Relaxed structures from a DFT study of Ga on Nb's site in LiNbO3 (R3c)

They can include metastable forms and reference structures, such as a clean host or a free molecule. Learned potentials proposed many of the starting structures, and made any amorphous part.

A periodic cell (GaLi38Nb37O114, charge +4), relaxed in r2SCAN:
190
Lattice="7.7065 10.3818 4.6279 12.8441 -1.4831 -4.6279 -5.1376 11.8649 -4.6279" pbc="T T T"
O 5.861 10.42 -7.788
O 8.58 8.809 -7.726
Ga 7.625 10.325 -7.725
O 8.64 11.789 -7.614
Li 10.379 8.816 -7.025
Li 5.021 8.884 -6.993
Li 7.733 13.398 -7.008
Nb 10.287 5.932 -6.224
Nb 2.555 10.383 -6.236
Nb 10.268 14.848 -6.23
O 7.312 9.512 -5.673
O 9.608 7.534 -5.375
O 4.558 7.56 -5.363
O 11.688 9.105 -5.374
O 4.301 10.18 -5.374
O 7.059 11.696 -5.362
O 9.263 13.458 -5.355
O 6.818 14.515 -5.371
O 12.148 3.028 -5.334
O 9.282 4.588 -5.338
O 6.843 5.769 -5.335
O 11.944 5.762 -5.323
O 1.6 9.026 -5.321
O -0.893 10.205 -5.33
O 1.88 11.911 -5.327
O 12.142 11.959 -5.331
O 4.121 13.442 -5.34
O 11.947 14.651 -5.347
O 9.599 16.369 -5.323
O 11.855 17.927 -5.333
O 7.533 10.546 -4.879
Li 12.79 16.305 -4.671
Li 10.268 3.002 -4.646
Li 7.79 7.343 -4.551
Li 2.526 7.374 -4.619
Li 12.895 7.388 -4.612
Li -0.009 11.853 -4.623
Li 7.699 16.349 -4.58
Li 4.987 11.859 -4.532
Li 10.364 12.044 -4.489
Nb 10.149 0.079 -3.995
Nb -2.503 13.391 -3.964
Nb 15.396 17.637 -4.011
Nb 7.704 4.428 -3.911
Nb 12.823 4.448 -3.884
Nb 0.021 8.904 -3.893
Nb 4.956 8.893 -3.86
Nb 2.531 13.349 -3.921
Nb 12.87 13.391 -3.915
Nb 7.767 13.458 -3.872
Nb 10.275 17.791 -3.893
Nb 10.353 8.753 -3.846
O 5.805 1.547 -3.05
O 6.144 7.602 -3.129
O 8.592 8.727 -3.121
O 5.807 10.437 -3.095
O 10.894 10.436 -3.13
O 16.069 10.452 -3.063
O 8.72 11.998 -3.09
O 6.054 13.133 -3.094
O 16.297 13.172 -3.056
O 0.994 16.445 -3.056
O 3.453 17.615 -3.053
O 8.538 -0.143 -3.045
O 10.962 1.497 -3.032
O 3.563 3.095 -3.046
O 8.697 3.064 -3.029
O 13.853 3.097 -3.03
O 11.159 4.236 -3.011
O 6.025 4.276 -3.034
O 3.248 6.025 -3.044
O 8.389 5.984 -3.043
O 13.52 5.988 -3.018
O 11.259 7.435 -2.968
O 0.996 7.528 -3.019
O -1.666 8.672 -3.044
O 13.698 8.699 -3.046
O 3.371 8.775 -2.973
O 0.646 10.446 -2.997
O -1.6 11.994 -3.041
O 3.542 11.992 -3.037
O 13.827 11.994 -3.042
O 0.864 13.186 -3.019
O 11.195 13.192 -3.023
O -1.869 14.902 -3.042
O 3.251 14.887 -3.039
O 8.449 14.933 -3.003
O 13.556 14.937 -3.032
O 6.146 16.427 -3.034
O 16.406 16.389 -3.043
O 11.316 16.473 -3.01
O 8.602 17.618 -3.019
O 13.802 17.7 -2.987
O 10.916 19.363 -3.037
Li 7.712 10.378 -2.359
Li 7.658 1.495 -2.289
Li -0.016 5.919 -2.3
Li 15.437 5.943 -2.315
Li 5.14 5.955 -2.309
Li 12.806 10.377 -2.324
Li 5.159 14.815 -2.311
Li 15.443 14.805 -2.27
Li -0.005 14.876 -2.291
Li 7.694 19.28 -2.308
Li 10.247 5.857 -2.235
Li 2.499 10.428 -2.221
Li 10.324 14.87 -2.242
Nb 10.25 2.924 -1.603
Nb -0.019 2.98 -1.588
Nb 5.129 2.993 -1.615
Nb 2.526 7.367 -1.552
Nb 7.703 7.411 -1.629
Nb 12.892 7.4 -1.551
Nb 17.966 7.429 -1.586
Nb -0.034 11.918 -1.6
Nb 5.125 11.87 -1.611
Nb 10.278 11.875 -1.613
Nb 15.365 11.863 -1.631
Nb 2.601 16.273 -1.648
Nb 7.692 16.349 -1.559
Nb 12.889 16.314 -1.594
Nb 5.156 20.765 -1.592
O 6.693 6.074 -0.76
O 7.003 8.964 -0.769
O 17.236 8.993 -0.807
O 9.294 10.483 -0.759
O 6.823 11.708 -0.761
O 17.09 11.72 -0.772
O 4.462 13.414 -0.751
O 1.852 17.854 -0.759
O 4.148 19.371 -0.75
O 1.841 0.038 -0.701
O 4.133 1.591 -0.742
O 1.674 2.793 -0.73
O 6.801 2.783 -0.727
O 4.443 4.506 -0.724
O 9.616 4.476 -0.715
O 1.553 6.017 -0.696
O 11.861 6.051 -0.693
O 4.232 7.235 -0.734
O 9.359 7.232 -0.726
O 14.555 7.241 -0.705
O 1.874 8.942 -0.704
O 12.165 8.95 -0.726
O 4.139 10.518 -0.721
O 14.42 10.503 -0.72
O 19.582 10.481 -0.706
O 1.622 11.669 -0.716
O 11.948 11.67 -0.75
O 9.604 13.402 -0.717
O 14.729 13.417 -0.732
O 1.576 14.964 -0.728
O 6.712 14.958 -0.725
O 11.869 15.001 -0.706
O 4.243 16.149 -0.725
O 9.383 16.136 -0.71
O 7.021 17.882 -0.711
O 1.677 20.638 -0.693
Li 2.555 4.447 0.027
Li 7.694 4.466 -0.022
Li 5.114 8.89 0.024
Li 10.291 8.89 0.019
Li 15.402 8.894 0.005
Li 2.573 13.33 0.006
Li 12.828 13.342 0.011
Li 7.698 13.363 0.025
Li 5.169 17.799 0.027
Nb 7.705 10.382 0.604
Nb 5.134 5.945 0.716
Nb 10.282 5.926 0.722
Nb 2.548 10.371 0.724
Nb 12.837 10.383 0.718
Nb 5.133 14.834 0.723
Nb 10.265 14.846 0.729
O 3.465 5.755 1.607
O 5.807 7.486 1.59
O 10.939 7.48 1.592
O 3.565 9.025 1.582
O 13.825 9.028 1.626
O 8.668 9.077 1.631
O 6.092 10.2 1.625
O 11.159 10.198 1.597
O 8.355 11.871 1.63
O 6.13 13.469 1.588
O 8.597 14.645 1.597
O 5.817 16.366 1.618
Li 7.708 7.416 2.236
Li 5.103 11.856 2.254
Li 10.264 11.879 2.273
Li 7.707 10.387 3.274

A periodic cell (GaLi38Nb37O114, charge -1, atomic moments summing to 0.8 μB), relaxed in r2SCAN:
190
Lattice="7.7065 10.3818 4.6279 12.8441 -1.4831 -4.6279 -5.1376 11.8649 -4.6279" pbc="T T T"
Li 7.7 10.371 -9.178
O 8.387 8.934 -7.655
O 6.157 10.499 -7.639
O 8.598 11.658 -7.601
Li 7.754 13.368 -7.005
Li 5.197 8.908 -6.9
Li 10.247 8.934 -6.909
Ga 7.739 10.275 -6.352
Nb 10.272 5.922 -6.239
Nb 2.565 10.382 -6.234
Nb 10.276 14.829 -6.244
O 12.163 3.016 -5.372
O 9.287 4.549 -5.368
O 6.811 5.742 -5.369
O 11.956 5.749 -5.374
O 4.451 7.461 -5.367
O 1.556 9.017 -5.374
O 6.675 9.019 -5.354
O 11.871 9.017 -5.369
O 9.376 10.136 -5.355
O -0.899 10.209 -5.363
O 1.871 11.929 -5.368
O 12.153 11.919 -5.369
O 4.144 13.463 -5.376
O 9.263 13.464 -5.377
O 6.82 14.569 -5.387
O 11.95 14.652 -5.37
O 9.579 16.359 -5.363
O 11.847 17.916 -5.372
O 9.587 7.43 -5.337
O 4.21 10.214 -5.336
O 6.984 11.808 -5.3
Li 7.693 7.444 -4.66
Li 10.22 11.822 -4.706
Li 10.286 2.949 -4.628
Li 2.595 7.445 -4.609
Li 12.822 7.426 -4.616
Li -0.014 11.874 -4.617
Li 5.092 11.853 -4.615
Li 7.698 16.317 -4.637
Li 12.839 16.313 -4.621
Nb 12.877 4.466 -3.956
Nb 5.259 8.909 -3.989
Nb 10.201 8.987 -3.991
Nb 10.3 -0.049 -3.891
Nb 7.703 4.453 -3.934
Nb -0.004 8.903 -3.918
Nb -2.613 13.331 -3.883
Nb 2.564 13.349 -3.93
Nb 12.833 13.335 -3.926
Nb 7.723 13.384 -3.906
Nb 10.254 17.822 -3.942
Nb 15.419 17.8 -3.909
O 8.712 3.075 -3.06
O 13.862 3.091 -3.075
O 6.036 4.266 -3.057
O 11.199 4.256 -3.053
O 13.539 5.997 -3.062
O 0.988 7.54 -3.061
O 11.298 7.572 -3.068
O 3.492 8.68 -3.064
O 0.695 10.444 -3.055
O 16.106 10.444 -3.052
O -1.567 11.979 -3.05
O 3.57 11.992 -3.055
O 8.675 11.972 -3.068
O 13.829 11.984 -3.051
O 0.894 13.178 -3.053
O 16.307 13.17 -3.052
O 3.256 14.887 -3.058
O 13.522 14.88 -3.06
O 6.142 16.427 -3.06
O 11.259 16.449 -3.06
O 16.41 16.412 -3.058
O 3.467 17.612 -3.054
O 13.734 17.607 -3.056
O 10.957 19.344 -3.05
O 8.597 -0.185 -3.045
O 5.82 1.539 -3.049
O 10.988 1.515 -3.042
O 3.562 3.079 -3.049
O 3.259 5.965 -3.045
O 8.401 5.97 -3.035
O 6.148 7.513 -3.037
O -1.682 8.726 -3.043
O 8.598 8.708 -3.016
O 13.756 8.744 -3.039
O 5.838 10.464 -3.044
O 10.963 10.464 -3.044
O 6.043 13.193 -3.043
O 11.156 13.185 -3.049
O -1.89 14.88 -3.041
O 8.418 14.906 -3.044
O 0.991 16.425 -3.048
O 8.59 17.63 -3.044
Li 7.703 1.477 -2.319
Li 0.02 5.934 -2.31
Li 5.146 5.926 -2.308
Li 15.402 5.945 -2.305
Li 10.302 5.957 -2.35
Li 2.604 10.36 -2.346
Li 7.709 10.378 -2.304
Li 12.839 10.388 -2.309
Li -0.006 14.825 -2.309
Li 5.136 14.838 -2.307
Li 10.288 14.846 -2.301
Li 15.405 14.821 -2.315
Li 7.703 19.287 -2.304
Nb 12.782 7.43 -1.653
Nb 2.614 7.461 -1.65
Nb -0.002 2.955 -1.608
Nb 5.13 2.952 -1.604
Nb 10.265 2.957 -1.643
Nb 7.705 7.407 -1.605
Nb 17.987 7.408 -1.611
Nb 0.01 11.857 -1.61
Nb 5.146 11.867 -1.612
Nb 10.283 11.863 -1.621
Nb 15.429 11.856 -1.605
Nb 2.566 16.309 -1.61
Nb 7.708 16.332 -1.6
Nb 12.831 16.315 -1.624
Nb 5.131 20.766 -1.605
O 1.583 6.079 -0.759
O 9.583 13.41 -0.75
O 11.844 14.941 -0.75
O 1.876 0.051 -0.716
O 4.143 1.605 -0.732
O 1.667 2.773 -0.715
O 6.819 2.791 -0.741
O 4.455 4.505 -0.733
O 9.612 4.481 -0.73
O 6.723 6.037 -0.722
O 11.841 6.047 -0.747
O 4.259 7.235 -0.726
O 9.387 7.225 -0.728
O 14.492 7.222 -0.746
O 17.306 8.949 -0.725
O 1.894 8.973 -0.742
O 7.026 8.95 -0.724
O 12.149 8.97 -0.732
O 4.161 10.506 -0.736
O 9.281 10.507 -0.737
O 14.412 10.504 -0.735
O 19.559 10.492 -0.728
O 1.69 11.699 -0.737
O 6.82 11.693 -0.726
O 11.943 11.703 -0.727
O 17.089 11.681 -0.73
O 4.457 13.413 -0.741
O 14.73 13.398 -0.74
O 1.578 14.945 -0.736
O 6.724 14.955 -0.737
O 4.249 16.133 -0.74
O 9.38 16.154 -0.725
O 1.883 17.845 -0.743
O 7.002 17.86 -0.732
O 4.143 19.394 -0.736
O 1.677 20.578 -0.731
Li 7.713 4.441 0.009
Li 2.569 4.458 -0.012
Li 5.143 8.898 0.007
Li 10.269 8.899 0.002
Li 15.397 8.894 -0.01
Li 2.573 13.352 0.009
Li 7.712 13.351 0.009
Li 12.851 13.352 0.008
Li 5.127 17.791 0.013
Nb 5.14 5.927 0.702
Nb 10.281 5.932 0.7
Nb 2.57 10.383 0.698
Nb 7.71 10.383 0.706
Nb 12.839 10.377 0.704
Nb 5.14 14.826 0.7
Nb 10.276 14.823 0.698
O 3.467 5.757 1.587
O 5.829 7.467 1.584
O 10.962 7.468 1.583
O 3.569 9.022 1.575
O 8.7 9.013 1.578
O 13.821 9.017 1.573
O 6.034 10.207 1.584
O 11.163 10.207 1.587
O 8.403 11.917 1.584
O 6.13 13.459 1.578
O 8.6 14.641 1.577
O 5.835 16.361 1.568
Li 7.712 7.404 2.326
Li 5.136 11.864 2.336
Li 10.281 11.866 2.343

A periodic cell (GaLi38Nb37O114, charge +1, atomic moments summing to 0.8 μB), relaxed in r2SCAN:
190
Lattice="7.7065 10.3818 4.6279 12.8441 -1.4831 -4.6279 -5.1376 11.8649 -4.6279" pbc="T T T"
O 8.465 8.862 -7.717
O 6 10.427 -7.745
O 8.498 11.591 -7.674
Li 10.325 8.817 -7.07
Li 7.739 13.36 -7.048
Li 5.061 8.845 -6.929
Ga 7.495 10.07 -6.711
Nb 10.261 5.946 -6.245
Nb 2.54 10.393 -6.241
Nb 10.274 14.842 -6.238
O 12.148 3.036 -5.366
O 9.282 4.596 -5.358
O 6.816 5.751 -5.35
O 4.417 7.45 -5.381
O 9.568 7.569 -5.403
O 1.545 9.026 -5.362
O 6.625 8.983 -5.439
O 11.698 9.095 -5.372
O -0.916 10.215 -5.354
O 4.197 10.235 -5.356
O 1.839 11.925 -5.352
O 12.118 11.941 -5.355
O 4.118 13.443 -5.361
O 6.814 14.499 -5.374
O 11.949 14.654 -5.368
O 9.573 16.384 -5.364
O 11.839 17.909 -5.36
O 11.917 5.794 -5.34
O 9.272 13.505 -5.31
O 8.6 10.847 -5.222
O 7.477 11.6 -5.157
Li 12.893 7.413 -4.655
Li 7.686 7.471 -4.688
Li 10.27 2.993 -4.64
Li 2.59 7.449 -4.604
Li -0.06 11.873 -4.622
Li 7.691 16.326 -4.636
Li 12.828 16.309 -4.629
Li 4.949 11.847 -4.491
Li 10.298 11.985 -4.498
Nb 10.215 -0.002 -3.958
Nb 5.241 8.902 -4.016
Nb 15.388 17.724 -3.968
Nb 7.693 4.453 -3.914
Nb 12.865 4.461 -3.943
Nb 10.319 8.764 -3.861
Nb 0.008 8.905 -3.922
Nb -2.673 13.321 -3.894
Nb 2.518 13.35 -3.934
Nb 12.849 13.355 -3.919
Nb 10.279 17.777 -3.902
Nb 7.756 13.462 -3.84
O 8.547 -0.165 -3.067
O 8.715 3.072 -3.056
O 13.839 3.092 -3.055
O 0.988 7.541 -3.057
O 6.154 7.527 -3.062
O -1.686 8.695 -3.063
O 3.492 8.683 -3.085
O 8.583 8.738 -3.094
O 13.69 8.699 -3.074
O 10.873 10.434 -3.117
O 16.077 10.436 -3.065
O 5.809 10.463 -3.075
O 3.532 11.998 -3.051
O 13.827 11.98 -3.05
O 6.032 13.146 -3.105
O 16.302 13.165 -3.06
O 3.238 14.881 -3.058
O 0.986 16.424 -3.056
O 6.153 16.417 -3.061
O 16.393 16.398 -3.059
O 3.465 17.598 -3.062
O 13.731 17.603 -3.063
O 5.797 1.536 -3.047
O 10.971 1.473 -3.028
O 3.553 3.074 -3.033
O 11.195 4.229 -3.035
O 6.035 4.264 -3.039
O 3.266 5.968 -3.024
O 8.414 5.972 -3.037
O 13.526 5.999 -3.038
O 11.24 7.449 -2.994
O 0.644 10.447 -3.019
O -1.642 11.974 -3.032
O 0.842 13.178 -3.038
O 11.175 13.166 -3.039
O -1.958 14.858 -3.02
O 13.536 14.888 -3.048
O 8.463 14.954 -2.998
O 11.271 16.413 -3.046
O 8.599 17.635 -3.025
O 10.936 19.332 -3.034
O 8.694 12.067 -2.95
Li 7.67 1.494 -2.319
Li 10.272 5.845 -2.254
Li 0.014 5.947 -2.302
Li 5.147 5.932 -2.313
Li 15.419 5.918 -2.312
Li 2.578 10.356 -2.349
Li 7.707 10.395 -2.324
Li 12.813 10.374 -2.331
Li -0.046 14.849 -2.319
Li 5.136 14.825 -2.32
Li 10.321 14.832 -2.251
Li 15.413 14.813 -2.294
Li 7.698 19.294 -2.31
Nb 2.619 7.457 -1.655
Nb 5.093 2.942 -1.593
Nb 10.257 2.921 -1.632
Nb -0.032 2.97 -1.62
Nb 7.701 7.407 -1.623
Nb 12.891 7.401 -1.572
Nb 17.965 7.404 -1.615
Nb -0.032 11.905 -1.614
Nb 5.135 11.857 -1.61
Nb 10.264 11.857 -1.587
Nb 15.39 11.853 -1.618
Nb 2.568 16.281 -1.63
Nb 12.843 16.302 -1.596
Nb 7.705 16.356 -1.569
Nb 5.126 20.75 -1.617
O 1.863 0.053 -0.753
O 1.56 6.101 -0.751
O 12.146 8.946 -0.755
O 1.894 8.986 -0.766
O 7.026 8.956 -0.753
O 17.261 8.954 -0.77
O 19.52 10.5 -0.762
O 11.969 11.669 -0.761
O 4.465 13.419 -0.762
O 1.868 17.837 -0.763
O 4.135 19.376 -0.762
O 4.107 1.606 -0.705
O 1.628 2.773 -0.708
O 6.799 2.779 -0.739
O 4.443 4.503 -0.728
O 9.632 4.467 -0.732
O 11.873 6.041 -0.722
O 6.717 6.052 -0.735
O 4.256 7.238 -0.727
O 9.384 7.213 -0.743
O 14.547 7.252 -0.712
O 4.128 10.516 -0.733
O 9.288 10.483 -0.726
O 14.418 10.49 -0.738
O 1.611 11.69 -0.714
O 6.808 11.685 -0.74
O 17.079 11.694 -0.741
O 9.603 13.401 -0.705
O 14.736 13.403 -0.736
O 1.573 14.935 -0.739
O 11.847 14.937 -0.73
O 6.721 14.963 -0.733
O 4.242 16.14 -0.74
O 9.377 16.157 -0.692
O 6.989 17.882 -0.73
O 1.659 20.574 -0.746
Li 7.709 4.441 -0.014
Li 2.543 4.457 -0.014
Li 5.139 8.9 -0.005
Li 10.268 8.878 0.01
Li 15.402 8.898 0.022
Li 2.574 13.336 0.004
Li 7.701 13.347 0.011
Li 12.845 13.338 0.009
Li 5.131 17.803 0.011
Nb 5.132 5.923 0.7
Nb 10.282 5.923 0.706
Nb 2.547 10.368 0.701
Nb 7.697 10.371 0.7
Nb 12.825 10.379 0.697
Nb 5.129 14.842 0.7
Nb 10.269 14.83 0.723
O 3.457 5.743 1.584
O 5.809 7.465 1.578
O 10.958 7.468 1.576
O 3.535 9.009 1.571
O 8.684 9.006 1.573
O 13.813 9.011 1.568
O 6.015 10.189 1.566
O 11.151 10.194 1.569
O 8.373 11.912 1.582
O 6.119 13.468 1.563
O 8.592 14.649 1.591
O 5.812 16.376 1.605
Li 7.7 7.4 2.288
Li 10.254 11.846 2.335
Li 5.124 11.853 2.291
Li 7.682 10.392 4.447

A periodic cell (GaLi38Nb37O114, charge +3, atomic moments summing to 0.9 μB), relaxed in r2SCAN:
190
Lattice="7.7065 10.3818 4.6279 12.8441 -1.4831 -4.6279 -5.1376 11.8649 -4.6279" pbc="T T T"
O 5.876 10.389 -7.776
O 8.54 8.865 -7.729
O 8.611 11.759 -7.596
Ga 7.578 10.319 -7.264
Li 10.355 8.809 -7.048
Li 4.989 8.856 -7.013
Li 7.738 13.419 -7.003
Nb 10.278 5.938 -6.23
Nb 2.553 10.384 -6.231
Nb 10.271 14.839 -6.225
O 4.553 7.549 -5.379
O 9.595 7.55 -5.37
O 11.699 9.095 -5.366
O 7.18 9.393 -5.448
O 4.281 10.187 -5.366
O 6.819 14.513 -5.375
O 12.132 3.035 -5.336
O 9.283 4.591 -5.343
O 6.842 5.772 -5.331
O 11.937 5.774 -5.325
O 1.59 9.017 -5.328
O -0.884 10.208 -5.335
O 7.128 11.616 -5.317
O 1.873 11.908 -5.332
O 12.136 11.957 -5.333
O 4.12 13.438 -5.335
O 9.269 13.456 -5.342
O 11.943 14.664 -5.34
O 9.57 16.36 -5.33
O 11.839 17.898 -5.339
O 7.535 10.486 -4.685
Li 10.261 2.997 -4.646
Li 2.527 7.367 -4.634
Li 7.774 7.391 -4.553
Li 12.899 7.399 -4.63
Li -0.011 11.857 -4.624
Li 7.669 16.319 -4.629
Li 12.827 16.321 -4.638
Li 4.98 11.854 -4.51
Li 10.364 12.062 -4.46
Nb 10.174 0.043 -3.983
Nb 15.414 17.73 -3.973
Nb 7.701 4.435 -3.907
Nb 12.823 4.449 -3.889
Nb 0.02 8.904 -3.898
Nb 4.977 8.89 -3.873
Nb -2.556 13.361 -3.94
Nb 2.527 13.358 -3.908
Nb 7.754 13.446 -3.87
Nb 12.866 13.382 -3.914
Nb 10.261 17.773 -3.895
Nb 10.354 8.74 -3.841
O 8.538 -0.16 -3.053
O 6.152 7.592 -3.118
O 8.611 8.716 -3.077
O 13.687 8.691 -3.055
O 10.881 10.436 -3.135
O 8.717 12.014 -3.055
O 6.047 13.125 -3.087
O 0.99 16.438 -3.053
O 5.796 1.54 -3.048
O 10.969 1.465 -3.011
O 3.559 3.09 -3.041
O 8.712 3.062 -3.04
O 13.839 3.094 -3.027
O 11.166 4.234 -3.006
O 6.035 4.271 -3.025
O 3.244 6.017 -3.049
O 8.393 5.981 -3.037
O 13.53 5.981 -3.019
O 11.256 7.421 -2.965
O 0.985 7.522 -3.023
O -1.666 8.687 -3.043
O 3.383 8.752 -2.993
O 0.649 10.444 -2.998
O 5.749 10.425 -3.034
O 16.061 10.439 -3.048
O -1.621 11.985 -3.028
O 3.529 11.998 -3.029
O 13.823 11.994 -3.037
O 0.848 13.176 -3.025
O 11.19 13.187 -3.028
O 16.294 13.167 -3.048
O -1.896 14.889 -3.04
O 3.242 14.884 -3.035
O 8.437 14.917 -2.994
O 13.554 14.927 -3.032
O 6.149 16.416 -3.044
O 16.407 16.418 -3.043
O 11.292 16.453 -3.008
O 3.459 17.607 -3.05
O 8.591 17.62 -3.014
O 13.78 17.672 -3.009
O 10.91 19.341 -3.037
Li 7.653 1.482 -2.297
Li -0.025 5.925 -2.305
Li 15.421 5.911 -2.299
Li 5.134 5.95 -2.312
Li 7.703 10.379 -2.305
Li 12.812 10.374 -2.323
Li 5.14 14.818 -2.306
Li 15.446 14.817 -2.293
Li -0.006 14.864 -2.305
Li 7.707 19.283 -2.298
Li 10.248 5.845 -2.213
Li 2.507 10.421 -2.235
Li 10.317 14.855 -2.24
Nb 10.242 2.914 -1.606
Nb -0.024 2.989 -1.593
Nb 5.118 2.974 -1.604
Nb 2.527 7.369 -1.563
Nb 7.699 7.411 -1.617
Nb 12.893 7.393 -1.554
Nb 17.94 7.402 -1.597
Nb -0.038 11.912 -1.597
Nb 5.12 11.867 -1.597
Nb 10.269 11.859 -1.606
Nb 15.368 11.862 -1.618
Nb 2.58 16.304 -1.619
Nb 7.684 16.346 -1.568
Nb 12.89 16.308 -1.598
Nb 5.16 20.748 -1.598
O 6.689 6.065 -0.755
O 7.006 8.96 -0.757
O 17.238 8.966 -0.788
O 11.951 11.654 -0.759
O 4.155 19.373 -0.762
O 1.882 0.053 -0.739
O 4.131 1.6 -0.716
O 1.652 2.788 -0.715
O 6.801 2.774 -0.73
O 4.434 4.502 -0.722
O 9.62 4.467 -0.716
O 1.552 6.015 -0.704
O 11.863 6.037 -0.702
O 4.228 7.232 -0.737
O 9.367 7.214 -0.723
O 14.554 7.236 -0.707
O 1.869 8.944 -0.717
O 12.159 8.936 -0.728
O 4.118 10.522 -0.708
O 9.285 10.483 -0.746
O 14.412 10.497 -0.726
O 19.539 10.504 -0.736
O 1.614 11.673 -0.709
O 6.813 11.7 -0.746
O 17.076 11.706 -0.749
O 4.452 13.418 -0.739
O 9.609 13.397 -0.712
O 14.725 13.414 -0.726
O 1.567 14.956 -0.73
O 6.704 14.96 -0.723
O 11.868 14.994 -0.706
O 4.238 16.147 -0.722
O 9.377 16.131 -0.713
O 1.867 17.852 -0.739
O 7.011 17.878 -0.712
O 1.658 20.579 -0.749
Li 2.553 4.437 0.033
Li 7.695 4.455 0.001
Li 5.12 8.884 0.01
Li 10.278 8.888 0.022
Li 15.397 8.883 0.026
Li 2.568 13.342 0.006
Li 12.828 13.335 0.015
Li 7.692 13.36 0.018
Li 5.148 17.804 0.023
Nb 5.124 5.931 0.712
Nb 10.28 5.922 0.722
Nb 2.545 10.368 0.724
Nb 7.695 10.379 0.654
Nb 12.835 10.374 0.712
Nb 5.125 14.836 0.717
Nb 10.263 14.838 0.725
O 3.452 5.749 1.605
O 5.798 7.477 1.573
O 10.957 7.472 1.583
O 3.545 9.006 1.58
O 13.823 9.015 1.613
O 8.669 9.055 1.622
O 6.058 10.198 1.616
O 11.157 10.192 1.576
O 8.354 11.883 1.63
O 6.124 13.477 1.583
O 8.591 14.648 1.595
O 5.807 16.374 1.618
Li 7.692 7.42 2.282
Li 5.117 11.855 2.278
Li 10.26 11.857 2.297
Li 7.697 10.377 3.526
